AuSbAs (P3m1)

AuSbAs was built from HgSbAs (P3m1) by replacing Hg by Au.

Method
r2SCAN: meta-GGA DFT (our DFT code), gave the structure
HSE06: hybrid DFT (our DFT code), relaxed for itself
PBEsol: plane-wave DFT (our DFT code), relaxed for itself
RPA@r2SCAN: random-phase approximation (VASP), at the r2SCAN geometry

Computing times, on virtual CPUs of a shared AMD EPYC server
Method | k-points | One run
r2SCAN (our DFT code) | 12×12×7 | 46 s on 1 CPU
r2SCAN (VASP) | 12×12×7 | not given
PBEsol (our DFT code) | 12×12×7 | 29 s on 1 CPU
r2SCAN+D4 (our DFT code) | 12×12×7 | 28 s on 1 CPU
mBEEF (VASP) | 12×12×7 | not given
HSE06 (our DFT code) | 10×10×6 | 54 s on 4 CPUs
RPA@r2SCAN (VASP) | n/a | not given
One run is the wall time to compute the 3-atom cell from scratch, at fixed geometry with those k-points, plus any analysis of its bands, orbitals and charges, which differs between methods. The RPA's time for a cell covers about twenty starts of its program, on the primitive cell and several k-meshes, which count as one run.

The RPA's numerical error is about 5 meV per atom in a crystal with a clear gap and 15 in one without, or at times three times that, so it doesn't resolve smaller differences. HSE06 tends to make a metal's bands too wide and its moments too large, so a GGA is often nearer to measurement. The density of states is a broadened average over interpolated bands, and can be 20% or more from the value at the Fermi level itself.

Structure
data_AuSbAs
_symmetry_space_group_name_H-M 'P3m1'
_symmetry_Int_Tables_number 156
_cell_length_a 3.947
_cell_length_b 3.947
_cell_length_c 4.893
_cell_angle_alpha 90
_cell_angle_beta 90
_cell_angle_gamma 120
loop_
_atom_site_label
_atom_site_fract_x
_atom_site_fract_y
_atom_site_fract_z
As1 0.6667 0.3333 0.6952
Sb1 0.3333 0.6667 0.3391
Au1 0 0 0.9987

Properties
Property | r2SCAN | HSE06 | PBEsol | RPA@r2SCAN
Formation energy (eV/atom) | 0.032 | 0.060 | −0.005 | 0.075
Volume per atom (Å³) | 22.01 | 21.88 | 21.49 | n/a
Bulk modulus (GPa) | n/a | 87 | 95 | n/a
Density of states at E_F (states/eV per atom) | 0.40 | 0.36 | 0.48 | n/a
Shear modulus (GPa) | n/a | n/a | 33 | n/a
Debye temperature from elasticity (K) | n/a | n/a | 218 | n/a
Highest phonon at Γ (cm⁻¹) | 131 | 145 | 141 | n/a

It has no band gap in r2SCAN. It has none in HSE06 either.

Stability
At 0 K, r2SCAN finds no imaginary vibration at the zone centre. In r2SCAN it is unstable against its elements.